Relaxed structures: WMo2

The amount of Cr in WMo2 was varied, by putting it in place of one W atom in cells of 27, 18 and 12 atoms. In each cell the atoms and the lattice relaxed.

Cr substituting for W in WMo2 (P-3m1), 11.1% Cr, relaxed in r2SCAN (VASP):
{"group": "R-3m", "cell": {"a": 13.363, "c": 8.182}, "sites": [["Cr", "3a", 0, 0, 0], ["Mo", "18h", 0.11, 0.2199, 0.8893], ["Mo", "18h", 0.1106, 0.2212, 0.2204], ["Mo", "18h", 0.111, 0.2219, 0.5555], ["W", "6c", 0, 0, 0.3299], ["W", "18f", 0, 0.333, 0]]}

Cr substituting for W in WMo2 (P-3m1), 11.1% Cr, relaxed in PBEsol (VASP):
{"group": "R-3m", "cell": {"a": 13.277, "c": 8.132}, "sites": [["Cr", "3a", 0, 0, 0], ["Mo", "18h", 0.11, 0.22, 0.8893], ["Mo", "18h", 0.1106, 0.2212, 0.2204], ["Mo", "18h", 0.111, 0.2219, 0.5556], ["W", "6c", 0, 0, 0.3301], ["W", "18f", 0, 0.333, 0]]}

Cr substituting for W in WMo2 (P-3m1), 16.7% Cr, relaxed in r2SCAN (VASP):
{"group": "R-3", "cell": {"a": 7.698, "c": 16.356}, "sites": [["Cr", "3a", 0, 0, 0], ["Mo", "18f", 0.0002, 0.6679, 0.8895], ["Mo", "18f", 0.0004, 0.3305, 0.9446], ["W", "3b", 0, 0, 0.5], ["W", "6c", 0, 0, 0.165], ["W", "6c", 0, 0, 0.3331]]}

Cr substituting for W in WMo2 (P-3m1), 16.7% Cr, relaxed in PBEsol (VASP):
{"group": "R-3", "cell": {"a": 7.649, "c": 16.253}, "sites": [["Cr", "3a", 0, 0, 0], ["Mo", "18f", 0.0003, 0.6679, 0.8895], ["Mo", "18f", 0.0003, 0.3305, 0.9446], ["W", "3b", 0, 0, 0.5], ["W", "6c", 0, 0, 0.1651], ["W", "6c", 0, 0, 0.333]]}

Cr substituting for W in WMo2 (P-3m1), 25% Cr, relaxed in r2SCAN (VASP):
{"group": "C2/m", "cell": {"a": 5.443, "b": 8.87, "c": 8.147, "beta": 109.51}, "sites": [["Cr", "2a", 0, 0, 0], ["Mo", "4i", 0.0018, 0, 0.6708], ["Mo", "4i", 0.0023, 0.5, 0.6688], ["Mo", "8j", 0.2491, 0.2487, 0.1639], ["W", "2b", 0, 0.5, 0], ["W", "4f", 0.25, 0.25, 0.5]]}

Cr substituting for W in WMo2 (P-3m1), 25% Cr, relaxed in PBEsol (VASP):
{"group": "C2/m", "cell": {"a": 5.403, "b": 8.82, "c": 8.093, "beta": 109.48}, "sites": [["Cr", "2a", 0, 0, 0], ["Mo", "4i", 0.0018, 0, 0.6706], ["Mo", "4i", 0.0026, 0.5, 0.6689], ["Mo", "8j", 0.2491, 0.2489, 0.1639], ["W", "2b", 0, 0.5, 0], ["W", "4f", 0.25, 0.25, 0.5]]}
